Relaxed structures: Bi3O4Br

In Bi3O4Br, every Br atom was replaced by Cl or I. Each began in the structure of Bi3O4Br, and the atoms and the lattice relaxed within its symmetry.

Bi3O4Br (P4/mmm), relaxed in PBEsol (VASP):
{"group": "P4/mmm", "cell": {"a": 3.933, "c": 9.191}, "sites": [["Bi", "1a", 0, 0, 0], ["Bi", "2h", 0.5, 0.5, 0.2789], ["Br", "1b", 0, 0, 0.5], ["O", "4i", 0, 0.5, 0.161]]}

Bi3O4Br (P4/mmm), relaxed in AM05 (Quantum ESPRESSO):
{"group": "P4/mmm", "cell": {"a": 3.941, "c": 9.289}, "sites": [["Bi", "1a", 0, 0, 0], ["Bi", "2h", 0.5, 0.5, 0.276], ["Br", "1b", 0, 0, 0.5], ["O", "4i", 0, 0.5, 0.1596]]}

Bi3O4Br (P4/mmm), relaxed in vdW-DF3-opt2 (Quantum ESPRESSO):
{"group": "P4/mmm", "cell": {"a": 3.958, "c": 9.261}, "sites": [["Bi", "1a", 0, 0, 0], ["Bi", "2h", 0.5, 0.5, 0.2778], ["Br", "1b", 0, 0, 0.5], ["O", "4i", 0, 0.5, 0.1604]]}

Bi3O4Br (P4/mmm), relaxed in LAK (VASP):
{"group": "P4/mmm", "cell": {"a": 3.983, "c": 9.575}, "sites": [["Bi", "1a", 0, 0, 0], ["Bi", "2h", 0.5, 0.5, 0.2693], ["Br", "1b", 0, 0, 0.5], ["O", "4i", 0, 0.5, 0.1563]]}

Bi3O4Br (P4/mmm), relaxed in HSE06 (VASP):
{"group": "P4/mmm", "cell": {"a": 3.933, "c": 9.374}, "sites": [["Bi", "1a", 0, 0, 0], ["Bi", "2h", 0.5, 0.5, 0.2722], ["Br", "1b", 0, 0, 0.5], ["O", "4i", 0, 0.5, 0.1581]]}

Bi3O4Cl (P4/mmm), relaxed in r2SCAN (VASP):
{"group": "P4/mmm", "cell": {"a": 3.926, "c": 9.099}, "sites": [["Bi", "1a", 0, 0, 0], ["Bi", "2h", 0.5, 0.5, 0.2833], ["Cl", "1b", 0, 0, 0.5], ["O", "4i", 0, 0.5, 0.1639]]}

Bi3O4Cl (P4/mmm), relaxed in PBEsol (VASP):
{"group": "P4/mmm", "cell": {"a": 3.91, "c": 8.969}, "sites": [["Bi", "1a", 0, 0, 0], ["Bi", "2h", 0.5, 0.5, 0.2876], ["Cl", "1b", 0, 0, 0.5], ["O", "4i", 0, 0.5, 0.1657]]}

Bi3O4Cl (P4/mmm), relaxed in AM05 (Quantum ESPRESSO):
{"group": "P4/mmm", "cell": {"a": 3.92, "c": 9.058}, "sites": [["Bi", "1a", 0, 0, 0], ["Bi", "2h", 0.5, 0.5, 0.2847], ["Cl", "1b", 0, 0, 0.5], ["O", "4i", 0, 0.5, 0.1643]]}

Bi3O4Cl (P4/mmm), relaxed in LAK (VASP):
{"group": "P4/mmm", "cell": {"a": 3.959, "c": 9.27}, "sites": [["Bi", "1a", 0, 0, 0], ["Bi", "2h", 0.5, 0.5, 0.2797], ["Cl", "1b", 0, 0, 0.5], ["O", "4i", 0, 0.5, 0.162]]}

Bi3O4I (P4/mmm), relaxed in PBEsol (VASP):
{"group": "P4/mmm", "cell": {"a": 3.967, "c": 9.557}, "sites": [["Bi", "1a", 0, 0, 0], ["Bi", "2h", 0.5, 0.5, 0.2656], ["I", "1b", 0, 0, 0.5], ["O", "4i", 0, 0.5, 0.1538]]}

Bi3O4I (P4/mmm), relaxed in AM05 (Quantum ESPRESSO):
{"group": "P4/mmm", "cell": {"a": 3.974, "c": 9.645}, "sites": [["Bi", "1a", 0, 0, 0], ["Bi", "2h", 0.5, 0.5, 0.2633], ["I", "1b", 0, 0, 0.5], ["O", "4i", 0, 0.5, 0.1527]]}

Bi3O4I (P4/mmm), relaxed in vdW-DF3-opt2 (Quantum ESPRESSO):
{"group": "P4/mmm", "cell": {"a": 3.993, "c": 9.632}, "sites": [["Bi", "1a", 0, 0, 0], ["Bi", "2h", 0.5, 0.5, 0.2644], ["I", "1b", 0, 0, 0.5], ["O", "4i", 0, 0.5, 0.1532]]}

Bi3O4I (P4/mmm), relaxed in LAK (VASP):
{"group": "P4/mmm", "cell": {"a": 4.022, "c": 10.01}, "sites": [["Bi", "1a", 0, 0, 0], ["Bi", "2h", 0.5, 0.5, 0.255], ["I", "1b", 0, 0, 0.5], ["O", "4i", 0, 0.5, 0.1486]]}

Bi3O4Cl (P4/mmm), held on the lattice of Bi3O4Br, relaxed in r2SCAN (VASP):
{"group": "P4/mmm", "cell": {"a": 3.949, "c": 9.349}, "sites": [["Bi", "1a", 0, 0, 0], ["Bi", "2h", 0.5, 0.5, 0.2767], ["Cl", "1b", 0, 0, 0.5], ["O", "4i", 0, 0.5, 0.1604]]}

Bi3O4Cl (P4/mmm), held on the lattice of Bi3O4Br, relaxed in PBEsol (VASP):
{"group": "P4/mmm", "cell": {"a": 3.933, "c": 9.191}, "sites": [["Bi", "1a", 0, 0, 0], ["Bi", "2h", 0.5, 0.5, 0.2814], ["Cl", "1b", 0, 0, 0.5], ["O", "4i", 0, 0.5, 0.1625]]}

Bi3O4Cl (P4/mmm), held on the lattice of Bi3O4Br, relaxed in AM05 (Quantum ESPRESSO):
{"group": "P4/mmm", "cell": {"a": 3.941, "c": 9.289}, "sites": [["Bi", "1a", 0, 0, 0], ["Bi", "2h", 0.5, 0.5, 0.2783], ["Cl", "1b", 0, 0, 0.5], ["O", "4i", 0, 0.5, 0.161]]}

Bi3O4Cl (P4/mmm), held on the lattice of Bi3O4Br, relaxed in LAK (VASP):
{"group": "P4/mmm", "cell": {"a": 3.983, "c": 9.574}, "sites": [["Bi", "1a", 0, 0, 0], ["Bi", "2h", 0.5, 0.5, 0.2723], ["Cl", "1b", 0, 0, 0.5], ["O", "4i", 0, 0.5, 0.1581]]}

Bi3O4Cl (P4/mmm), held on the lattice of Bi3O4Br, relaxed in HSE06 (VASP):
{"group": "P4/mmm", "cell": {"a": 3.933, "c": 9.374}, "sites": [["Bi", "1a", 0, 0, 0], ["Bi", "2h", 0.5, 0.5, 0.2744], ["Cl", "1b", 0, 0, 0.5], ["O", "4i", 0, 0.5, 0.1595]]}
